Relaxed structures from a DFT study of In on Ge's site in GeSi (F-43m)

They can include metastable forms and reference structures, such as a clean host or a free molecule. Learned potentials proposed many of the starting structures, and made any amorphous part.

A periodic cell (Ge26InSi27, charge -1), relaxed in r2SCAN:
54
Lattice="-8.3202 0 8.3202 0 8.3202 8.3202 -8.3202 8.3202 0" pbc="T T T"
In -0.003 0.002 0.005
Si -6.936 6.941 4.148
Si -4.16 4.168 4.159
Si -9.707 9.714 4.155
Ge -5.549 5.553 5.548
Ge -8.322 8.318 5.545
Ge -11.09 11.097 5.55
Si -6.931 4.154 6.931
Si -9.708 6.931 6.932
Si -4.148 6.939 6.936
Si -12.486 9.713 6.932
Si -6.929 9.712 6.931
Si -9.703 12.496 6.937
Ge -8.319 5.537 8.321
Ge -11.095 8.318 8.318
Ge -5.543 8.318 8.322
Ge -13.853 11.103 8.337
Ge -8.32 11.092 8.32
Ge -11.102 13.854 8.337
Si -9.708 4.154 9.71
Si -12.492 6.94 9.704
Si -6.93 6.931 9.709
Si -9.71 9.711 9.711
Si -4.152 9.713 9.708
Si -12.479 12.48 9.696
Si -6.937 12.498 9.702
Si -15.196 9.771 9.765
Si -9.77 15.203 9.771
Ge -11.091 5.553 11.091
Ge -13.861 8.336 11.099
Ge -8.318 8.317 11.096
Ge -16.622 11.103 11.108
Ge -11.098 11.092 11.102
Ge -5.551 11.097 11.088
Ge -13.864 13.854 11.096
Ge -8.335 13.857 11.101
Ge -11.111 16.625 11.114
Si -9.704 6.939 12.492
Si -12.478 9.692 12.481
Si -6.931 9.713 12.486
Si -15.264 12.481 12.481
Si -9.692 12.48 12.482
Si -12.481 15.259 12.483
Ge -11.099 8.335 13.861
Ge -13.859 11.092 13.861
Ge -8.336 11.1 13.855
Ge -16.624 13.856 13.86
Ge -11.095 13.853 13.865
Ge -13.851 16.625 13.851
Si -9.762 9.769 15.198
Si -15.196 15.206 15.196
Si -12.479 12.48 15.267
Ge -11.105 11.102 16.622
Ge -13.859 13.857 16.623

A periodic cell (Ge26InSi27, charge +1), relaxed in r2SCAN:
54
Lattice="-8.3202 0 8.3202 0 8.3202 8.3202 -8.3202 8.3202 0" pbc="T T T"
Ge -2.775 0.022 2.759
Ge -8.316 5.528 2.788
Ge -2.783 5.54 2.763
Si -4.17 4.147 4.152
Si -6.936 6.93 4.154
Si -9.7 9.698 4.152
Ge -2.789 2.76 5.535
Ge -5.557 5.54 5.541
Ge -0.023 5.524 5.514
Ge -11.096 5.557 5.545
Ge -8.321 8.319 5.542
Si -6.947 4.143 6.928
Si -9.71 6.932 6.932
Si -4.169 6.928 6.919
Si -12.493 9.695 6.941
Si -6.937 9.705 6.922
Si -9.721 12.453 6.922
In -8.325 0.026 8.306
Ge -5.544 2.792 8.326
Ge -8.329 5.543 8.312
Ge -2.802 5.527 8.3
Ge -11.101 8.318 8.32
Ge -5.558 8.317 8.305
Ge -8.33 11.09 8.312
Ge -5.535 13.847 8.325
Si -9.713 4.143 9.696
Si -12.49 6.929 9.706
Si -6.948 6.931 9.693
Si -9.72 9.704 9.703
Si -4.169 9.698 9.683
Si -12.496 12.466 9.702
Si -6.94 12.456 9.702
Si -15.196 9.746 9.769
Si -9.781 15.117 9.768
Ge -8.314 2.792 11.097
Ge -5.561 5.557 11.08
Ge -13.861 8.331 11.102
Ge -8.338 8.316 11.083
Ge -11.107 11.1 11.093
Ge -5.553 11.081 11.09
Si -9.724 6.927 12.47
Si -12.488 9.686 12.473
Si -6.959 9.697 12.472
Si -15.261 12.466 12.466
Si -9.715 12.468 12.48
Si -12.488 15.236 12.473
Ge -11.118 8.33 13.842
Ge -8.345 11.11 13.848
Ge -5.565 8.339 13.864
Ge -13.867 11.1 13.854
Si -9.785 9.746 15.174
Si -12.48 12.467 15.246
Si -15.198 15.111 15.176
Ge -11.113 11.109 16.618

A periodic cell (Ge26InSi27, charge +1, atomic moments summing to 1.1 μB), relaxed in r2SCAN:
54
Lattice="-8.3202 0 8.3202 0 8.3202 8.3202 -8.3202 8.3202 0" pbc="T T T"
Ge -5.536 5.531 0.005
Ge -0.016 2.775 2.776
Ge -8.314 5.532 2.783
Ge -2.78 5.53 2.765
Ge -5.527 8.303 2.794
Si -4.17 4.15 4.152
Si -6.939 6.928 4.165
Si -9.712 9.699 4.166
Ge -2.781 2.774 5.541
Ge -5.558 5.529 5.542
Ge -0.023 5.539 5.522
Ge -8.328 8.312 5.546
Ge -2.807 8.311 5.515
Ge -5.559 11.088 5.542
Si -6.954 4.146 6.926
Si -9.714 6.926 6.929
Si -4.182 6.932 6.921
Si -12.479 9.698 6.93
Si -6.944 9.702 6.929
Si -9.71 12.475 6.93
Ge -5.549 2.774 8.303
Ge -8.331 5.538 8.312
Ge -2.797 5.54 8.295
Ge -11.097 8.313 8.314
Ge -5.562 8.313 8.312
Ge -8.329 11.09 8.313
Ge -2.796 11.096 8.309
Si -9.714 4.147 9.691
Si -12.476 6.928 9.701
Si -6.949 6.927 9.693
Si -9.713 9.702 9.697
Si -4.177 9.701 9.692
Si -12.491 12.468 9.704
Si -6.943 12.473 9.695
Si -15.158 9.752 9.81
Si -9.801 15.156 9.803
Ge -5.565 5.542 11.077
Ge -8.33 8.314 11.08
Ge -2.806 8.333 11.108
Ge -11.098 11.088 11.083
Ge -5.558 11.09 11.085
Si -9.72 6.932 12.461
Si -12.487 9.704 12.473
Si -6.951 9.702 12.464
Si -15.259 12.468 12.471
Si -9.714 12.471 12.473
Si -12.489 15.229 12.473
Ge -5.535 8.333 13.834
Ge -8.339 11.096 13.846
Ge -11.098 13.859 13.863
Si -9.812 9.756 15.148
Si -12.484 12.467 15.244
Si -15.161 15.154 15.159
In -8.337 8.34 16.618

A periodic cell (Ge26InSi27, atomic moments summing to 0.6 μB), relaxed in r2SCAN:
54
Lattice="-8.3202 0 8.3202 0 8.3202 8.3202 -8.3202 8.3202 0" pbc="T T T"
Ge -2.77 0.006 2.773
Ge -8.317 5.534 2.788
Si -4.156 4.162 4.157
Si -6.927 6.938 4.153
Si -9.694 9.707 4.155
Ge -5.534 0.006 5.534
Ge -11.086 5.548 5.548
Ge -5.545 5.549 5.546
Ge -8.313 8.319 5.545
Ge -11.09 11.091 5.543
Si -6.93 4.152 6.931
Si -9.7 6.935 6.936
Si -4.151 6.937 6.928
Si -12.479 9.707 6.939
Si -6.927 9.709 6.929
Si -9.704 12.477 6.931
In -8.306 0.011 8.31
Ge -13.844 5.531 8.319
Ge -8.315 5.542 8.318
Ge -2.786 5.532 8.318
Ge -11.089 8.32 8.321
Ge -5.543 8.319 8.315
Ge -13.851 11.109 8.332
Ge -8.317 11.093 8.319
Si -9.701 4.152 9.703
Si -12.481 6.938 9.708
Si -6.932 6.935 9.702
Si -9.707 9.711 9.709
Si -4.152 9.707 9.695
Si -12.481 12.474 9.701
Si -6.93 12.479 9.705
Si -15.187 9.759 9.768
Si -9.762 15.159 9.764
Ge -11.087 5.549 11.088
Ge -5.545 5.549 11.089
Ge -13.852 8.336 11.104
Ge -8.32 8.319 11.091
Ge -16.621 11.107 11.102
Ge -11.095 11.098 11.099
Ge -5.542 11.091 11.09
Si -9.706 6.938 12.483
Si -12.475 9.694 12.48
Si -6.937 9.708 12.479
Si -15.254 12.473 12.472
Si -9.696 12.475 12.484
Si -12.471 15.25 12.475
Ge -8.317 5.529 13.845
Ge -11.101 8.335 13.854
Ge -13.857 11.097 13.862
Ge -8.332 11.107 13.854
Si -9.762 9.758 15.188
Si -15.178 15.151 15.179
Si -12.469 12.474 15.259
Ge -11.098 11.106 16.623

A periodic cell (Ge63InSi64, charge +1), relaxed in r2SCAN:
128
Lattice="-11.0936 0 11.0936 0 11.0936 11.0936 -11.0936 11.0936 0" pbc="T T T"
Ge -5.548 5.549 0.003
Ge -2.775 0.007 2.775
Ge -5.543 2.773 2.771
Ge -8.318 5.544 2.775
Ge -11.095 8.301 2.795
Si -4.159 4.157 4.158
Si -6.934 6.931 4.16
Si -9.705 9.707 4.157
Si -12.47 12.478 4.154
Ge -5.547 0.013 5.547
Ge -2.772 2.773 5.543
Ge -11.092 5.549 5.545
Ge -5.547 5.548 5.546
Ge -0.003 5.55 5.548
Ge -13.863 8.326 5.545
Ge -8.321 8.324 5.545
Ge -11.091 11.095 5.544
Ge -8.322 2.773 5.55
Si -6.936 4.157 6.935
Si -9.706 6.932 6.933
Si -4.161 6.931 6.933
Si -12.478 9.708 6.933
Si -6.933 9.704 6.932
Si -15.251 12.478 6.936
Si -9.706 12.477 6.931
Si -12.482 15.247 6.931
Ge -8.319 0.007 8.318
Ge -5.551 2.773 8.322
Ge -8.323 5.548 8.323
Ge -2.776 5.544 8.318
Ge -13.869 5.554 8.319
Ge -16.642 8.327 8.324
Ge -11.093 8.323 8.32
Ge -5.546 8.324 8.32
Ge -13.865 11.095 8.322
Ge -8.319 11.096 8.319
Ge -11.092 13.868 8.318
Si -9.71 4.152 9.71
Si -12.48 6.933 9.707
Si -6.934 6.932 9.705
Si -15.254 9.707 9.709
Si -9.706 9.706 9.706
Si -4.157 9.707 9.703
Si -18.034 12.478 9.716
Si -12.48 12.48 9.707
Si -6.932 12.477 9.705
Si -15.256 15.247 9.706
Si -9.708 15.249 9.707
Si -12.484 18.016 9.703
In -11.094 0.021 11.094
Ge -5.545 5.55 11.09
Ge -11.094 5.55 11.094
Ge -19.392 8.302 11.092
Ge -13.867 8.323 11.094
Ge -8.32 8.323 11.093
Ge -2.796 8.301 11.095
Ge -16.643 11.095 11.095
Ge -11.094 11.096 11.093
Ge -5.545 11.095 11.091
Ge -19.394 13.898 11.11
Ge -13.869 13.868 11.095
Ge -8.319 13.867 11.092
Ge -11.094 16.644 11.093
Si -12.477 4.151 12.477
Si -15.254 6.932 12.481
Si -9.708 6.933 12.479
Si -18.031 9.707 12.483
Si -12.482 9.706 12.481
Si -6.934 9.708 12.477
Si -20.736 12.536 12.546
Si -15.256 12.477 12.481
Si -9.708 12.48 12.479
Si -4.154 12.478 12.47
Si -12.48 15.249 12.479
Si -6.932 15.248 12.48
Si -18.015 15.267 12.482
Si -15.268 18.008 12.479
Si -9.704 18.017 12.482
Si -12.541 20.698 12.541
Ge -13.864 5.548 13.864
Ge -8.318 5.557 13.869
Ge -16.642 8.324 13.866
Ge -11.094 8.323 13.867
Ge -5.545 8.328 13.863
Ge -19.394 11.111 13.887
Ge -13.868 11.097 13.867
Ge -8.322 11.095 13.865
Ge -22.169 13.898 13.888
Ge -16.642 13.87 13.869
Ge -11.095 13.868 13.868
Ge -13.867 16.643 13.867
Si -12.482 6.932 15.253
Si -15.255 9.704 15.253
Si -9.71 9.708 15.253
Si -18.015 12.472 15.266
Si -12.482 12.477 15.255
Si -6.937 12.478 15.25
Si -15.255 15.249 15.255
Si -9.707 15.248 15.255
Si -20.799 15.267 15.266
Si -18.026 18.03 15.254
Si -12.479 18.008 15.267
Si -15.258 20.795 15.258
Ge -13.867 8.324 16.641
Ge -8.324 8.327 16.641
Ge -16.641 11.098 16.64
Ge -11.096 11.095 16.642
Ge -19.411 13.87 16.639
Ge -13.869 13.87 16.642
Ge -16.64 16.648 16.64
Si -12.484 9.707 18.029
Si -15.266 12.472 18.014
Si -9.717 12.479 18.032
Si -18.026 15.249 18.026
Si -12.481 15.266 18.014
Si -20.802 18.008 18.013
Si -15.254 18.029 18.027
Si -18.023 20.795 18.022
Ge -11.092 8.3 19.391
Ge -13.887 11.111 19.393
Ge -16.639 13.87 19.412
Ge -11.111 13.897 19.394
Ge -19.413 16.643 19.413
Si -12.546 12.536 20.733
Si -20.741 20.698 20.738
Si -15.266 15.266 20.799
Si -18.013 18.008 20.801
Ge -13.887 13.896 22.17

A periodic cell (Ge63InSi64, atomic moments summing to 0.6 μB), relaxed in r2SCAN:
128
Lattice="-11.0936 0 11.0936 0 11.0936 11.0936 -11.0936 11.0936 0" pbc="T T T"
Ge -5.544 2.771 2.771
Ge -8.32 5.546 2.772
Si -4.16 4.159 4.16
Si -6.934 6.934 4.159
Si -9.706 9.709 4.154
Si -12.473 12.478 4.154
Ge -5.547 -0.001 5.547
Ge -8.321 2.771 5.549
Ge -5.546 5.55 5.547
Ge -13.864 8.323 5.548
Ge -8.322 8.324 5.545
Ge -11.089 11.094 5.546
Ge -13.864 13.865 5.544
Si -6.933 4.159 6.933
Si -9.707 6.93 6.93
Si -4.159 6.934 6.934
Si -12.478 9.71 6.933
Si -6.929 9.706 6.929
Si -15.255 12.478 6.93
Si -9.707 12.48 6.935
Si -12.48 15.254 6.929
Ge -5.548 2.771 8.321
Ge -13.863 5.549 8.323
Ge -8.322 5.547 8.322
Ge -2.772 5.546 8.32
Ge -16.637 8.322 8.322
Ge -11.091 8.321 8.317
Ge -5.544 8.324 8.323
Ge -13.868 11.095 8.318
Ge -8.317 11.093 8.318
Ge -11.095 13.87 8.319
Ge -5.544 13.867 8.321
Si -9.708 4.152 9.709
Si -12.477 6.936 9.709
Si -6.93 6.93 9.707
Si -15.253 9.71 9.709
Si -9.706 9.706 9.706
Si -4.153 9.708 9.707
Si -18.032 12.478 9.713
Si -12.481 12.479 9.706
Si -6.934 12.48 9.707
Si -15.257 15.253 9.705
Si -9.705 15.252 9.706
Si -12.479 18.023 9.707
In -11.092 0.011 11.093
Ge -11.093 5.546 11.094
Ge -13.869 8.321 11.095
Ge -8.317 8.321 11.092
Ge -16.641 11.095 11.097
Ge -11.093 11.094 11.094
Ge -5.545 11.094 11.09
Ge -19.392 13.891 11.11
Ge -13.867 13.87 11.091
Ge -8.318 13.87 11.096
Ge -16.638 16.64 11.097
Ge -11.093 16.639 11.094
Ge -13.886 19.391 11.102
Si -12.477 4.152 12.478
Si -15.256 6.93 12.479
Si -9.709 6.936 12.478
Si -18.033 9.709 12.48
Si -12.481 9.706 12.481
Si -6.933 9.71 12.478
Si -20.736 12.539 12.544
Si -15.252 12.48 12.48
Si -9.705 12.479 12.481
Si -4.154 12.477 12.473
Si -18.016 15.265 12.478
Si -12.481 15.252 12.481
Si -6.928 15.254 12.48
Si -15.267 18.011 12.479
Si -9.707 18.024 12.479
Si -12.539 20.717 12.54
Ge -13.864 5.547 13.865
Ge -8.322 5.55 13.865
Ge -16.642 8.323 13.864
Ge -11.095 8.321 13.87
Ge -5.547 8.323 13.865
Ge -19.393 11.111 13.888
Ge -13.869 11.093 13.87
Ge -8.318 11.094 13.869
Ge -22.17 13.89 13.887
Ge -16.641 13.868 13.867
Ge -11.091 13.87 13.868
Ge -13.868 16.642 13.869
Ge -11.101 19.392 13.888
Ge -13.875 22.182 13.876
Si -12.479 6.93 15.256
Si -15.257 9.705 15.257
Si -9.709 9.71 15.254
Si -18.014 12.474 15.266
Si -12.479 12.48 15.252
Si -6.931 12.479 15.255
Si -15.253 15.248 15.255
Si -20.803 15.264 15.264
Si -9.705 15.254 15.257
Si -18.029 18.025 15.25
Si -12.477 18.012 15.267
Si -15.259 20.797 15.26
Ge -13.864 8.323 16.642
Ge -8.321 8.322 16.638
Ge -16.639 11.102 16.641
Ge -11.096 11.095 16.641
Ge -19.413 13.867 16.639
Ge -13.865 13.867 16.642
Ge -22.181 16.641 16.642
Ge -16.639 16.645 16.641
Ge -11.098 16.64 16.639
Si -12.48 9.708 18.032
Si -15.264 12.475 18.016
Si -9.713 12.478 18.032
Si -18.025 15.248 18.026
Si -12.477 15.264 18.017
Si -20.8 18.012 18.013
Si -15.249 18.025 18.029
Si -18.021 20.795 18.021
Ge -13.886 11.11 19.393
Ge -11.109 13.89 19.394
Ge -19.41 16.641 19.412
Ge -22.178 19.391 19.392
Ge -19.404 22.183 19.404
Si -12.543 12.538 20.736
Si -20.74 20.716 20.739
Si -15.262 15.264 20.803
Si -18.013 18.012 20.801
Ge -13.886 13.889 22.171
Ge -16.641 16.641 22.181
Ge -19.393 19.392 22.179

A periodic cell (Ge63InSi64, charge -1), relaxed in r2SCAN:
128
Lattice="-11.0936 0 11.0936 0 11.0936 11.0936 -11.0936 11.0936 0" pbc="T T T"
In 0 0 -0.001
Ge -5.547 5.548 0.001
Si -4.159 4.159 4.159
Si -6.935 6.936 4.158
Si -9.71 9.711 4.152
Si -12.477 12.477 4.153
Ge -5.547 -0.001 5.547
Ge -11.091 5.548 5.546
Ge -5.547 5.548 5.546
Ge -0.001 5.548 5.547
Ge -8.326 8.326 5.543
Ge -11.094 11.094 5.549
Ge -5.547 11.089 5.546
Ge -13.862 13.864 5.545
Si -6.934 4.159 6.934
Si -9.706 6.936 6.934
Si -4.159 6.936 6.934
Si -12.484 9.704 6.93
Si -6.936 9.705 6.935
Si -15.253 12.481 6.933
Si -9.704 12.483 6.929
Si -12.481 15.253 6.934
Ge -8.324 5.546 8.323
Ge -11.096 8.322 8.321
Ge -5.544 8.326 8.325
Ge -13.867 11.093 8.32
Ge -8.321 11.096 8.321
Ge -16.641 13.864 8.323
Ge -11.091 13.867 8.32
Ge -13.862 16.645 8.324
Si -9.709 4.154 9.709
Si -12.484 6.93 9.703
Si -6.934 6.935 9.705
Si -15.256 9.704 9.702
Si -9.706 9.706 9.706
Si -4.153 9.711 9.71
Si -18.033 12.478 9.709
Si -12.481 12.481 9.706
Si -6.929 12.483 9.704
Si -15.252 15.253 9.705
Si -9.704 15.257 9.704
Si -12.477 18.035 9.71
Ge -5.547 5.547 11.092
Ge -11.093 5.55 11.093
Ge -13.867 8.321 11.091
Ge -8.321 8.321 11.096
Ge -16.638 11.094 11.092
Ge -11.094 11.094 11.093
Ge -5.55 11.093 11.095
Ge -19.399 13.883 11.108
Ge -13.867 13.867 11.096
Ge -8.321 13.867 11.091
Ge -11.093 16.64 11.094
Ge -13.884 19.398 11.108
Si -12.477 4.154 12.476
Si -15.252 6.935 12.481
Si -9.703 6.93 12.483
Si -18.035 9.712 12.476
Si -12.481 9.706 12.48
Si -6.931 9.703 12.485
Si -20.742 12.538 12.538
Si -15.257 12.483 12.483
Si -9.706 12.481 12.48
Si -4.154 12.477 12.476
Si -18.016 15.264 12.469
Si -12.483 15.257 12.482
Si -6.935 15.253 12.48
Si -15.264 18.016 12.47
Si -9.71 18.036 12.477
Si -12.538 20.741 12.537
Ge -13.863 5.545 13.863
Ge -16.644 8.326 13.861
Ge -11.091 8.321 13.866
Ge -19.396 11.111 13.884
Ge -13.866 11.096 13.866
Ge -8.321 11.093 13.867
Ge -22.173 13.882 13.881
Ge -16.646 13.872 13.87
Ge -11.096 13.867 13.866
Ge -5.545 13.864 13.863
Ge -19.41 16.635 13.871
Ge -13.87 16.646 13.87
Ge -8.325 16.644 13.861
Ge -16.633 19.412 13.87
Ge -11.11 19.398 13.883
Ge -13.881 22.173 13.88
Si -12.481 6.935 15.252
Si -15.251 9.705 15.251
Si -9.702 9.703 15.256
Si -18.014 12.472 15.266
Si -12.483 12.483 15.257
Si -6.933 12.481 15.253
Si -20.811 15.264 15.263
Si -15.253 15.254 15.253
Si -9.705 15.253 15.251
Si -18.028 18.03 15.252
Si -12.471 18.015 15.265
Si -15.262 20.813 15.262
Ge -13.862 8.326 16.643
Ge -11.092 11.094 16.638
Ge -19.411 13.872 16.634
Ge -13.87 13.871 16.646
Ge -8.324 13.864 16.641
Ge -16.641 16.642 16.64
Ge -19.41 19.412 16.648
Ge -13.871 19.412 16.633
Si -12.476 9.711 18.034
Si -15.266 12.471 18.014
Si -9.709 12.478 18.033
Si -18.027 15.253 18.027
Si -12.469 15.265 18.016
Si -20.81 18.016 18.016
Si -15.252 18.029 18.028
Si -18.018 20.812 18.018
Ge -13.885 11.11 19.396
Ge -16.635 13.872 19.411
Ge -11.108 13.884 19.398
Ge -19.411 16.646 19.41
Ge -13.871 16.635 19.41
Ge -22.172 19.399 19.397
Ge -16.647 19.412 19.41
Ge -19.4 22.173 19.4
Si -12.538 12.538 20.741
Si -20.743 20.741 20.743
Si -15.264 15.264 20.812
Si -18.016 18.016 20.809
Ge -13.882 13.882 22.173
Ge -19.397 19.398 22.172

A periodic cell (Ge26InSi27, charge +1), relaxed in HSE06:
54
Lattice="-8.3202 0 8.3202 0 8.3202 8.3202 -8.3202 8.3202 0" pbc="T T T"
Ge -2.773 0.03 2.756
Ge -8.314 5.526 2.789
Ge -2.784 5.539 2.764
Si -4.171 4.149 4.151
Si -6.934 6.931 4.154
Si -9.696 9.7 4.155
Ge -5.567 0.029 5.547
Ge -2.789 2.761 5.533
Ge -5.557 5.54 5.539
Ge -0.024 5.524 5.515
Ge -11.093 5.556 5.549
Ge -8.32 8.315 5.542
Si -6.946 4.148 6.928
Si -9.708 6.935 6.934
Si -4.171 6.931 6.917
Si -12.489 9.699 6.945
Si -6.939 9.702 6.923
Si -9.719 12.45 6.922
In -8.328 0.037 8.311
Ge -5.547 2.792 8.326
Ge -8.329 5.542 8.313
Ge -2.804 5.525 8.296
Ge -11.101 8.315 8.321
Ge -5.558 8.315 8.305
Ge -8.329 11.086 8.313
Ge -5.534 13.845 8.327
Si -9.713 4.148 9.696
Si -12.489 6.931 9.707
Si -6.95 6.933 9.692
Si -9.719 9.702 9.701
Si -4.171 9.701 9.679
Si -12.495 12.465 9.703
Si -6.94 12.454 9.701
Si -15.198 9.742 9.768
Si -9.781 15.108 9.766
Ge -8.315 2.793 11.095
Ge -5.563 5.556 11.077
Ge -13.859 8.33 11.103
Ge -8.338 8.314 11.082
Ge -11.105 11.094 11.09
Ge -5.552 11.081 11.091
Si -9.725 6.93 12.469
Si -12.488 9.689 12.473
Si -6.964 9.701 12.47
Si -15.259 12.465 12.466
Si -9.717 12.467 12.478
Si -12.488 15.229 12.473
Ge -11.118 8.329 13.842
Ge -13.871 11.094 13.857
Ge -8.345 11.111 13.851
Si -9.782 9.744 15.176
Si -12.481 12.466 15.244
Si -15.2 15.107 15.179
Ge -11.11 11.11 16.618

A periodic cell (Ge26InSi27, net moment 1 μB), relaxed in HSE06:
54
Lattice="-8.3202 0 8.3202 0 8.3202 8.3202 -8.3202 8.3202 0" pbc="T T T"
Ge -2.769 0.011 2.771
Ge -5.541 2.769 2.772
Ge -8.312 5.529 2.788
Si -4.156 4.163 4.157
Si -6.926 6.94 4.154
Si -9.69 9.71 4.155
Ge -5.54 0.011 5.541
Ge -2.772 2.768 5.541
Ge -11.084 5.547 5.55
Ge -5.545 5.547 5.545
Ge -8.312 8.318 5.546
Si -6.931 4.155 6.932
Si -9.699 6.937 6.934
Si -4.153 6.939 6.926
Si -12.477 9.709 6.942
Si -6.926 9.71 6.929
Si -9.703 12.473 6.929
In -8.314 0.025 8.316
Ge -13.844 5.53 8.32
Ge -8.316 5.542 8.318
Ge -2.785 5.529 8.313
Ge -11.089 8.317 8.322
Ge -5.543 8.317 8.315
Ge -13.851 11.11 8.333
Ge -8.316 11.09 8.318
Si -9.701 4.154 9.704
Si -12.481 6.939 9.708
Si -6.932 6.937 9.701
Si -9.705 9.71 9.707
Si -4.154 9.711 9.693
Si -12.477 12.477 9.701
Si -6.928 12.475 9.703
Si -15.189 9.756 9.765
Si -9.76 15.151 9.764
Ge -11.088 5.547 11.088
Ge -5.546 5.548 11.087
Ge -13.85 8.335 11.104
Ge -8.319 8.317 11.09
Ge -16.618 11.108 11.101
Ge -11.092 11.094 11.097
Si -9.706 6.938 12.481
Si -12.475 9.695 12.479
Si -6.94 9.71 12.478
Si -15.252 12.476 12.475
Si -9.697 12.477 12.481
Si -12.474 15.246 12.477
Ge -8.318 5.529 13.846
Ge -11.1 8.334 13.852
Ge -13.858 11.094 13.861
Ge -8.331 11.108 13.854
Si -9.76 9.757 15.188
Si -15.189 15.151 15.19
Si -12.471 12.475 15.256
Ge -11.097 11.106 16.622

A periodic cell (Ge26InSi27, charge -1), relaxed in HSE06:
54
Lattice="-8.3202 0 8.3202 0 8.3202 8.3202 -8.3202 8.3202 0" pbc="T T T"
In -8.32 8.32 0.002
Si -6.935 6.94 4.146
Si -4.16 4.17 4.16
Si -9.708 9.712 4.154
Ge -5.551 5.552 5.55
Ge -8.321 8.317 5.543
Ge -11.09 11.095 5.55
Si -6.932 4.154 6.933
Si -9.707 6.935 6.933
Si -4.147 6.939 6.936
Si -12.487 9.712 6.932
Si -6.933 9.709 6.934
Si -9.705 12.497 6.936
Ge -8.319 5.54 8.32
Ge -11.098 8.318 8.319
Ge -5.542 8.316 8.322
Ge -13.855 11.1 8.34
Ge -8.319 11.096 8.32
Ge -11.1 13.856 8.34
Si -9.706 4.154 9.708
Si -12.494 6.939 9.704
Si -6.931 6.935 9.709
Si -9.706 9.71 9.707
Si -4.152 9.712 9.709
Si -12.48 12.481 9.696
Si -6.936 12.499 9.705
Si -15.205 9.762 9.756
Si -9.758 15.212 9.759
Ge -11.09 5.552 11.09
Ge -13.862 8.338 11.098
Ge -8.318 8.317 11.098
Ge -16.622 11.099 11.105
Ge -11.095 11.089 11.098
Ge -5.55 11.095 11.09
Ge -13.864 13.858 11.096
Ge -8.339 13.858 11.1
Ge -11.106 16.621 11.108
Si -9.704 6.939 12.493
Si -12.479 9.695 12.482
Si -6.932 9.712 12.488
Si -15.265 12.482 12.48
Si -9.693 12.48 12.482
Si -12.48 15.264 12.482
Ge -11.097 8.337 13.863
Ge -13.863 11.091 13.865
Ge -8.338 11.098 13.858
Ge -16.621 13.857 13.861
Ge -11.094 13.857 13.866
Ge -13.854 16.621 13.855
Si -9.754 9.761 15.206
Si -15.204 15.212 15.203
Si -12.478 12.481 15.267
Ge -11.103 11.099 16.622
Ge -13.861 13.857 16.621

A periodic cell (Ge26InSi27, charge +1), relaxed in DD-RSH-CAM:
54
Lattice="-8.3202 0 8.3202 0 8.3202 8.3202 -8.3202 8.3202 0" pbc="T T T"
Ge -2.775 0.022 2.759
Ge -8.316 5.528 2.788
Ge -2.783 5.54 2.763
Si -4.17 4.147 4.152
Si -6.936 6.93 4.154
Si -9.7 9.698 4.152
Ge -2.789 2.76 5.535
Ge -5.557 5.54 5.541
Ge -0.023 5.524 5.514
Ge -11.096 5.557 5.545
Ge -8.321 8.319 5.542
Si -6.947 4.143 6.928
Si -9.71 6.932 6.932
Si -4.169 6.928 6.919
Si -12.493 9.695 6.941
Si -6.937 9.705 6.922
Si -9.721 12.453 6.922
In -8.325 0.026 8.306
Ge -5.544 2.792 8.326
Ge -8.329 5.543 8.312
Ge -2.802 5.527 8.3
Ge -11.101 8.318 8.32
Ge -5.558 8.317 8.305
Ge -8.33 11.09 8.312
Ge -5.535 13.847 8.325
Si -9.713 4.143 9.696
Si -12.49 6.929 9.706
Si -6.948 6.931 9.693
Si -9.72 9.704 9.703
Si -4.169 9.698 9.683
Si -12.496 12.466 9.702
Si -6.94 12.456 9.702
Si -15.196 9.746 9.769
Si -9.781 15.117 9.768
Ge -8.314 2.792 11.097
Ge -5.561 5.557 11.08
Ge -13.861 8.331 11.102
Ge -8.338 8.316 11.083
Ge -11.107 11.1 11.093
Ge -5.553 11.081 11.09
Si -9.724 6.927 12.47
Si -12.488 9.686 12.473
Si -6.959 9.697 12.472
Si -15.261 12.466 12.466
Si -9.715 12.468 12.48
Si -12.488 15.236 12.473
Ge -11.118 8.33 13.842
Ge -8.345 11.11 13.848
Ge -5.565 8.339 13.864
Ge -13.867 11.1 13.854
Si -9.785 9.746 15.174
Si -12.48 12.467 15.246
Si -15.198 15.111 15.176
Ge -11.113 11.109 16.618

A periodic cell (Ge26InSi27, net moment 1 μB), relaxed in DD-RSH-CAM:
54
Lattice="-8.3202 0 8.3202 0 8.3202 8.3202 -8.3202 8.3202 0" pbc="T T T"
Ge -2.77 0.006 2.773
Ge -8.317 5.534 2.788
Si -4.156 4.162 4.157
Si -6.927 6.938 4.153
Si -9.694 9.707 4.155
Ge -5.534 0.006 5.534
Ge -11.086 5.548 5.548
Ge -5.545 5.549 5.546
Ge -8.313 8.319 5.545
Ge -11.09 11.091 5.543
Si -6.93 4.152 6.931
Si -9.7 6.935 6.936
Si -4.151 6.937 6.928
Si -12.479 9.707 6.939
Si -6.927 9.709 6.929
Si -9.704 12.477 6.931
In -8.306 0.011 8.31
Ge -13.844 5.531 8.319
Ge -8.315 5.542 8.318
Ge -2.786 5.532 8.318
Ge -11.089 8.32 8.321
Ge -5.543 8.319 8.315
Ge -13.851 11.109 8.332
Ge -8.317 11.093 8.319
Si -9.701 4.152 9.703
Si -12.481 6.938 9.708
Si -6.932 6.935 9.702
Si -9.707 9.711 9.709
Si -4.152 9.707 9.695
Si -12.481 12.474 9.701
Si -6.93 12.479 9.705
Si -15.187 9.759 9.768
Si -9.762 15.159 9.764
Ge -11.087 5.549 11.088
Ge -5.545 5.549 11.089
Ge -13.852 8.336 11.104
Ge -8.32 8.319 11.091
Ge -16.621 11.107 11.102
Ge -11.095 11.098 11.099
Ge -5.542 11.091 11.09
Si -9.706 6.938 12.483
Si -12.475 9.694 12.48
Si -6.937 9.708 12.479
Si -15.254 12.473 12.472
Si -9.696 12.475 12.484
Si -12.471 15.25 12.475
Ge -8.317 5.529 13.845
Ge -11.101 8.335 13.854
Ge -13.857 11.097 13.862
Ge -8.332 11.107 13.854
Si -9.762 9.758 15.188
Si -15.178 15.151 15.179
Si -12.469 12.474 15.259
Ge -11.098 11.106 16.623
